Relaxed structures: Al4PAs2Sb

One point defect at a time was put into Al4PAs2Sb: P vacancy; Sb-on-P antisite; P-on-Sb antisite. The perfect cell has 32 atoms. Its lattice was held, and the atoms relaxed.

A neutral P vacancy in Al4PAs2Sb (Pmm2), 32-atom cell, spin-polarized, relaxed in PBEsol (VASP):
{"group": "Fmm2", "cell": {"a": 16.26, "b": 16.298, "c": 11.445}, "sites": [["Al", "8c", 0, 0.091, 0.39], ["Al", "8c", 0, 0.1166, 0.8707], ["Al", "8d", 0.1231, 0, 0.1158], ["Al", "8d", 0.1288, 0, 0.6043], ["Al", "16e", 0.1224, 0.2482, 0.1433], ["Al", "16e", 0.2499, 0.1147, 0.8699], ["As", "16e", 0.1212, 0.1163, 0.2545], ["As", "16e", 0.1241, 0.118, 0.7452], ["P", "4a", 0, 0, 0.9985], ["P", "8d", 0.2451, 0, 0.9973], ["Sb", "8b", 0.25, 0.25, 0.0013], ["Sb", "8c", 0, 0.2416, 0.4953]]}

A neutral Sb-on-P antisite in Al4PAs2Sb (Pmm2), 32-atom cell, relaxed in PBEsol (VASP):
{"group": "Fmm2", "cell": {"a": 16.26, "b": 16.298, "c": 11.445}, "sites": [["Al", "8c", 0, 0.1133, 0.8728], ["Al", "8c", 0, 0.1243, 0.3611], ["Al", "8d", 0.1234, 0, 0.1139], ["Al", "8d", 0.1357, 0, 0.6244], ["Al", "16e", 0.1261, 0.249, 0.6405], ["Al", "16e", 0.2492, 0.1152, 0.3742], ["As", "16e", 0.1265, 0.12, 0.7533], ["As", "16e", 0.127, 0.1199, 0.2462], ["P", "4a", 0, 0, 0.0004], ["P", "8d", 0.2466, 0, 0.0002], ["Sb", "4a", 0, 0, 0.5016], ["Sb", "8b", 0.25, 0.25, 0.4985], ["Sb", "8c", 0, 0.2473, 0.9996]]}

A neutral P-on-Sb antisite in Al4PAs2Sb (Pmm2), 32-atom cell, relaxed in PBEsol (VASP):
{"group": "Fmm2", "cell": {"a": 16.26, "b": 16.298, "c": 11.445}, "sites": [["Al", "8c", 0, 0.1252, 0.133], ["Al", "8c", 0, 0.1374, 0.622], ["Al", "8d", 0.1152, 0, 0.3801], ["Al", "8d", 0.1264, 0, 0.8923], ["Al", "16e", 0.1241, 0.2495, 0.8661], ["Al", "16e", 0.2492, 0.1347, 0.621], ["As", "16e", 0.1233, 0.13, 0.0032], ["As", "16e", 0.1235, 0.1295, 0.4965], ["P", "4a", 0, 0, 0.2501], ["P", "8b", 0.25, 0.25, 0.2501], ["P", "8c", 0, 0.2468, 0.2502], ["Sb", "4a", 0, 0, 0.7489], ["Sb", "8d", 0.2475, 0, 0.2493]]}
